Co4As3PS4 (Cm)

This crystal was modelled from CoPS (Pmn21) by replacing 75% of the P by As in an ordered pattern.

Method
Structure relaxed by r2SCAN in the program VASP. Also run on that structure: the hybrid HSE06 (VASP). Relaxed separately: PBEsol (VASP) and the machine-learned potential PET-OMat-S.

Computing times, on virtual CPUs of a shared Intel Xeon server
Method | k-points | One run
r2SCAN (VASP) | 7×7×7 | 3.4 min on 16 CPUs
PBEsol (VASP) | 7×7×7 | 2.9 min on 4 CPUs
HSE06 (VASP) | 4×4×4 | 34 min on 16 CPUs
G0W0@r2SCAN (VASP) | 3×3×3 | 44 min on 16 CPUs
evGW@r2SCAN (VASP) | 2×2×2 | 15 min on 16 CPUs
PET-OMat-S | n/a | under 1 s on 1 CPU
One run is the wall time to compute the 12-atom cell from scratch, at fixed geometry with those k-points, plus any analysis of its bands, orbitals and charges, which differs between methods.

The properties listed below are for a state with no moment on Co. The formation energy's elemental references include orthorhombic P and the S8 molecule.

Properties
Property | r2SCAN | HSE06 | PBEsol | PET-OMat-S
Band gap (eV) | 0.10 | 0.86 | 0.00 | n/a
Formation energy (eV/atom) | −0.529 | n/a | −0.591 | −0.464
Volume per atom (Å³) | 14.36 | n/a | 13.96 | 14.63
Bulk modulus (GPa) | n/a | n/a | n/a | 135

Stability
At 0 K, PET-OMat-S finds no imaginary vibration at the zone centre. Its r2SCAN energy of mixing from CoPS and CoAsS in the Pmn21 structure is +7 meV/atom.

Structure
The crystal is monoclinic (Cm). Its primitive cell in POSCAR format:
Co4As3PS4
1.0
-3.4418 4.5458 -0.0117
-3.4418 -4.5458 0.0117
3.4418 -0.0143 5.5067
As P S Co
3 1 4 4
Direct
0.2087 0.1659 0.3747
0.7087 0.666 0.3747
0.6649 0.7088 0.8737
0.1668 0.2112 0.878
0.5357 0.0859 0.6247
0.0388 0.589 0.6247
0.0882 0.5264 0.1145
0.5886 0.0385 0.1271
0.1305 0.876 0.995
0.619 0.3645 0.995
0.367 0.6289 0.4958
0.8766 0.1326 0.5092